Relaxed structures: Cs2Y2S3Te

Films of Cs2Y2S3Te with (11-20) faces were cut to different thicknesses. Each has the bulk's composition, and bare surfaces. Indices refer to the conventional cell of the ordered crystal (P3m1). The in-plane lattice was held at the bulk's, and all atoms relaxed.

Cs2Y2S3Te (P3m1), relaxed in HSE06:
{"group": "P3m1", "cell": {"a": 4.182, "c": 16.528}, "sites": [["Cs", "1a", 0, 0, 0.0002], ["Cs", "1b", "1/3", "2/3", 0.5214], ["S", "1a", 0, 0, 0.6755], ["S", "1b", "1/3", "2/3", 0.1547], ["S", "1b", "1/3", "2/3", 0.8474], ["Te", "1a", 0, 0, 0.3512], ["Y", "1c", "2/3", "1/3", 0.2388], ["Y", "1c", "2/3", "1/3", 0.7611]]}

The (11-20) surface of Cs2Y2S3Te (P3m1), 4.1 Å film, relaxed in HSE06:
16
Lattice="16.528 0 0 0 7.244 0 0 0 15.0625" pbc="T T F"
Te 10.619 4.398 6
Cs 8.041 1.489 6.073
Cs 0.02 3.112 6.088
S 2.446 0.549 6.477
S 5.545 3.974 6.478
S 13.949 0.885 6.571
Y 4.002 5.884 7.385
Y 12.395 6.271 7.441
Y 12.395 2.649 7.621
Y 4.002 2.262 7.678
S 13.949 4.507 8.491
S 5.545 0.352 8.584
S 2.446 4.171 8.585
Cs 8.041 5.111 8.99
Cs 0.02 6.734 8.974
Te 10.619 0.776 9.063

The (11-20) surface of Cs2Y2S3Te (P3m1), 4.1 Å film, relaxed in PBEsol:
16
Lattice="16.306 0 0 0 7.1448 0 0 0 15.0625" pbc="T T F"
Te 10.436 4.326 6.02
Cs 7.932 1.415 6.112
Cs 0.02 3.123 6.145
S 2.394 0.561 6.486
S 5.505 3.895 6.492
S 13.792 0.887 6.59
Y 3.954 5.8 7.356
Y 12.22 6.191 7.425
Y 12.22 2.619 7.637
Y 3.954 2.227 7.706
S 13.792 4.46 8.473
S 5.505 0.323 8.571
S 2.394 4.134 8.577
Cs 0.02 6.695 8.917
Te 10.436 0.754 9.043
Cs 7.932 4.987 8.951

The (11-20) surface of Cs2Y2S3Te (P3m1), 4.1 Å film, relaxed in r2SCAN:
16
Lattice="16.5888 0 0 0 7.2461 0 0 0 15.0625" pbc="T T F"
Te 10.656 4.392 5.995
Cs 8.065 1.44 6.077
Cs 0.013 3.159 6.107
S 2.457 0.562 6.471
S 5.572 3.978 6.475
S 14.006 0.879 6.57
Y 4.019 5.893 7.381
Y 12.44 6.267 7.443
Y 12.44 2.644 7.62
Y 4.019 2.27 7.681
S 14.006 4.502 8.492
S 5.572 0.355 8.587
S 2.457 4.185 8.591
Cs 8.065 5.063 8.986
Cs 0.013 6.782 8.956
Te 10.656 0.769 9.067

The (11-20) surface of Cs2Y2S3Te (P3m1), 6.2 Å film, relaxed in HSE06:
24
Lattice="16.528 0 0 0 7.244 0 0 0 17.1251" pbc="T T F"
Cs 7.918 1.649 5.7
Cs 0.117 3.006 5.833
Te 10.922 3.955 5.98
S 2.652 0.835 6.5
S 5.297 3.688 6.516
S 13.846 1.199 6.611
Y 12.415 6.316 6.768
Y 3.986 5.889 6.858
Te 10.385 0.387 8.563
Y 3.996 2.268 8.563
Y 12.536 2.6 8.563
S 2.386 4.6 8.563
Cs 8.063 4.701 8.563
S 13.841 4.997 8.563
Cs 16.512 7.136 8.563
S 5.56 7.167 8.563
Y 3.986 5.889 10.267
Y 12.415 6.316 10.357
S 13.846 1.199 10.514
S 2.652 0.835 10.625
S 5.297 3.688 10.609
Te 10.922 3.955 11.145
Cs 0.117 3.006 11.292
Cs 7.918 1.649 11.426

The (11-20) surface of Cs2Y2S3Te (P3m1), 6.2 Å film, relaxed in PBEsol:
24
Lattice="16.306 0 0 0 7.1448 0 0 0 17.1251" pbc="T T F"
Cs 7.794 1.557 5.818
Cs 0.1 3.052 5.974
Te 10.751 3.846 6.045
S 2.602 0.866 6.533
S 5.247 3.638 6.542
S 13.681 1.18 6.63
Y 12.256 6.206 6.778
Y 3.937 5.83 6.864
Te 10.234 0.345 8.563
Y 3.944 2.254 8.563
Y 12.366 2.55 8.563
S 2.34 4.564 8.563
Cs 7.947 4.608 8.563
S 13.693 4.916 8.563
S 5.516 7.081 8.563
Cs 16.289 7.072 8.563
Y 3.937 5.83 10.261
Y 12.256 6.206 10.347
S 13.681 1.18 10.495
S 2.602 0.866 10.593
S 5.247 3.638 10.583
Te 10.751 3.846 11.08
Cs 0.1 3.052 11.151
Cs 7.794 1.557 11.307

The (11-20) surface of Cs2Y2S3Te (P3m1), 6.2 Å film, relaxed in r2SCAN:
24
Lattice="16.5888 0 0 0 7.2461 0 0 0 17.1251" pbc="T T F"
Cs 7.925 1.581 5.751
Cs 0.097 3.095 5.927
Te 10.957 3.933 5.979
S 2.663 0.861 6.507
S 5.321 3.703 6.517
S 13.901 1.184 6.612
Y 12.47 6.293 6.763
Y 4.006 5.912 6.852
Te 10.43 0.354 8.563
Y 4.012 2.285 8.563
Y 12.581 2.578 8.563
S 2.395 4.623 8.563
Cs 8.09 4.663 8.563
S 13.913 4.972 8.563
S 5.597 7.186 8.563
Cs 16.574 7.166 8.563
Y 4.006 5.912 10.273
Y 12.47 6.293 10.362
S 13.901 1.184 10.513
S 2.663 0.861 10.618
S 5.321 3.703 10.608
Te 10.957 3.933 11.146
Cs 0.097 3.095 11.198
Cs 7.925 1.581 11.374

The (11-20) surface of Cs2Y2S3Te (P3m1), 8.3 Å film, relaxed in HSE06:
32
Lattice="16.528 0 0 0 7.244 0 0 0 19.1876" pbc="T T F"
Cs 8.018 1.625 5.695
Cs 0.17 3.023 5.714
Te 11.022 3.974 5.841
S 5.251 3.737 6.403
S 2.621 0.806 6.469
S 13.936 1.143 6.573
Y 12.487 6.264 6.916
Y 3.968 5.908 7.097
Cs 7.971 4.848 8.181
Y 3.98 2.289 8.283
Y 12.482 2.603 8.258
Te 10.47 0.328 8.543
Cs 16.481 7.076 8.502
S 2.428 4.579 8.673
S 13.801 4.945 8.718
S 5.479 7.22 8.733
S 2.428 0.957 10.515
S 13.801 1.323 10.469
S 5.479 3.598 10.455
Te 10.47 3.95 10.644
Cs 16.481 3.454 10.685
Y 3.98 5.911 10.905
Y 12.482 6.225 10.929
Cs 7.971 1.226 11.006
Y 3.968 2.286 12.09
Y 12.487 2.642 12.271
S 13.936 4.765 12.615
S 2.621 4.428 12.718
S 5.251 0.115 12.784
Te 11.022 0.352 13.347
Cs 8.018 5.247 13.493
Cs 0.17 6.645 13.474

The (11-20) surface of Cs2Y2S3Te (P3m1), 8.3 Å film, relaxed in PBEsol:
32
Lattice="16.306 0 0 0 7.1448 0 0 0 19.1876" pbc="T T F"
Cs 7.86 1.521 5.877
Cs 0.121 3.113 5.945
Te 10.82 3.844 5.943
S 5.2 3.7 6.447
S 2.55 0.855 6.533
S 13.772 1.104 6.612
Y 12.33 6.13 6.919
Y 3.92 5.869 7.094
Cs 7.862 4.756 8.216
Y 3.929 2.293 8.323
Y 12.328 2.525 8.304
Cs 16.261 7.009 8.533
Te 10.346 0.251 8.584
S 5.444 0.004 8.724
S 2.397 4.574 8.693
S 13.671 4.846 8.706
S 2.397 1.002 10.495
S 13.671 1.274 10.482
S 5.444 3.576 10.464
Te 10.346 3.824 10.604
Cs 16.261 3.437 10.655
Y 3.929 5.865 10.865
Y 12.328 6.097 10.883
Cs 7.862 1.183 10.971
Y 3.92 2.297 12.094
Y 12.33 2.558 12.269
S 13.772 4.677 12.576
S 5.2 0.127 12.74
S 2.55 4.427 12.654
Te 10.82 0.272 13.245
Cs 0.121 6.686 13.243
Cs 7.86 5.094 13.31

The (11-20) surface of Cs2Y2S3Te (P3m1), 8.3 Å film, relaxed in r2SCAN:
32
Lattice="16.5888 0 0 0 7.2461 0 0 0 19.1876" pbc="T T F"
Cs 7.996 1.551 5.771
Cs 0.129 3.149 5.865
Te 11.051 3.929 5.854
S 5.27 3.759 6.403
S 2.615 0.847 6.489
S 13.998 1.115 6.578
Y 12.542 6.228 6.897
Y 3.985 5.944 7.079
Cs 8.003 4.818 8.188
Y 3.998 2.317 8.286
Y 12.535 2.569 8.261
Te 10.529 0.282 8.546
Cs 16.541 7.097 8.521
S 5.523 0.005 8.707
S 2.45 4.618 8.674
S 13.88 4.911 8.695
S 2.45 0.995 10.513
S 13.88 1.288 10.493
S 5.523 3.628 10.481
Te 10.529 3.905 10.642
Cs 16.541 3.474 10.667
Y 3.998 5.94 10.901
Y 12.535 6.192 10.927
Cs 8.003 1.195 11
Y 3.985 2.321 12.109
Y 12.542 2.605 12.29
S 13.998 4.738 12.609
S 2.615 4.47 12.699
S 5.27 0.136 12.784
Te 11.051 0.306 13.334
Cs 0.129 6.772 13.323
Cs 7.996 5.174 13.417

The (11-20) surface of Cs2Y2S3Te (P3m1), 10.3 Å film, relaxed in HSE06:
40
Lattice="16.528 0 0 0 7.244 0 0 0 21.2501" pbc="T T F"
Cs 8.032 1.707 5.571
Cs 0.154 3.03 5.689
Te 11.09 3.906 5.816
S 2.604 0.851 6.515
S 5.265 3.712 6.484
S 14.002 1.131 6.613
Y 12.566 6.231 6.782
Y 3.944 5.908 6.969
Cs 8.01 4.781 8.249
Te 10.505 0.255 8.397
Y 12.524 2.564 8.381
Y 3.953 2.297 8.48
S 2.4 4.649 8.63
S 13.87 4.952 8.646
S 5.46 7.166 8.644
Cs 16.524 7.171 8.552
S 2.552 1.093 10.625
Cs 7.833 1.304 10.625
S 13.727 1.35 10.625
Cs 16.418 3.481 10.625
S 5.33 3.55 10.625
Te 10.652 3.754 10.625
Y 3.949 5.918 10.625
Y 12.404 6.219 10.625
S 2.4 4.649 12.62
S 13.87 4.952 12.605
S 5.46 7.166 12.606
Cs 16.524 7.171 12.699
Y 3.953 2.297 12.77
Te 10.505 0.255 12.853
Y 12.524 2.564 12.869
Cs 8.01 4.781 13.001
Y 3.944 5.908 14.281
Y 12.566 6.231 14.468
S 14.002 1.131 14.637
S 2.604 0.851 14.735
S 5.265 3.712 14.766
Te 11.09 3.906 15.434
Cs 0.154 3.03 15.561
Cs 8.032 1.707 15.679

The (11-20) surface of Cs2Y2S3Te (P3m1), 10.3 Å film, relaxed in PBEsol:
40
Lattice="16.306 0 0 0 7.1448 0 0 0 21.2501" pbc="T T F"
Cs 7.872 1.584 5.77
Cs 0.11 3.114 5.921
Te 10.874 3.795 5.937
S 5.209 3.676 6.534
S 2.539 0.892 6.587
S 13.826 1.095 6.65
Y 12.396 6.107 6.813
Y 3.889 5.862 6.99
Cs 7.893 4.691 8.31
Y 12.368 2.495 8.415
Te 10.368 0.202 8.46
Y 3.906 2.298 8.508
Cs 16.297 7.098 8.605
S 2.362 4.624 8.663
S 13.733 4.853 8.652
S 5.419 7.096 8.654
S 2.513 1.115 10.625
Cs 7.74 1.286 10.625
S 13.593 1.311 10.625
Cs 16.213 3.445 10.625
S 5.297 3.529 10.625
Te 10.514 3.666 10.625
Y 3.911 5.872 10.625
Y 12.279 6.093 10.625
S 2.362 4.624 12.587
S 13.733 4.853 12.598
S 5.419 7.096 12.597
Cs 16.297 7.098 12.645
Y 3.906 2.298 12.742
Te 10.368 0.202 12.79
Y 12.368 2.495 12.835
Cs 7.893 4.691 12.94
Y 3.889 5.862 14.26
Y 12.396 6.107 14.437
S 13.826 1.095 14.6
S 2.539 0.892 14.663
S 5.209 3.676 14.716
Cs 0.11 3.114 15.329
Te 10.874 3.795 15.313
Cs 7.872 1.584 15.48

The (11-20) surface of Cs2Y2S3Te (P3m1), 10.3 Å film, relaxed in r2SCAN:
40
Lattice="16.5888 0 0 0 7.2461 0 0 0 21.2501" pbc="T T F"
Cs 8.006 1.619 5.658
Cs 0.121 3.147 5.827
Te 11.108 3.874 5.833
S 2.598 0.885 6.534
S 5.279 3.734 6.48
S 14.058 1.108 6.612
Y 12.614 6.204 6.769
Y 3.955 5.939 6.957
Cs 8.033 4.754 8.264
Te 10.559 0.218 8.407
Y 12.574 2.537 8.375
Y 3.972 2.323 8.476
S 2.417 4.68 8.637
S 13.945 4.924 8.629
S 5.497 7.192 8.626
Cs 16.58 7.19 8.581
S 2.578 1.117 10.625
Cs 7.875 1.302 10.625
S 13.798 1.327 10.625
Cs 16.487 3.485 10.625
S 5.371 3.577 10.625
Te 10.709 3.734 10.625
Y 3.982 5.946 10.625
Y 12.475 6.19 10.625
S 2.417 4.68 12.613
S 13.945 4.924 12.621
S 5.497 7.192 12.625
Cs 16.58 7.19 12.669
Te 10.559 0.218 12.844
Y 3.972 2.323 12.774
Y 12.574 2.537 12.875
Cs 8.033 4.754 12.986
Y 3.955 5.939 14.293
Y 12.614 6.204 14.481
S 14.058 1.108 14.638
S 2.598 0.885 14.716
S 5.279 3.734 14.77
Cs 0.121 3.147 15.423
Te 11.108 3.874 15.417
Cs 8.006 1.619 15.592
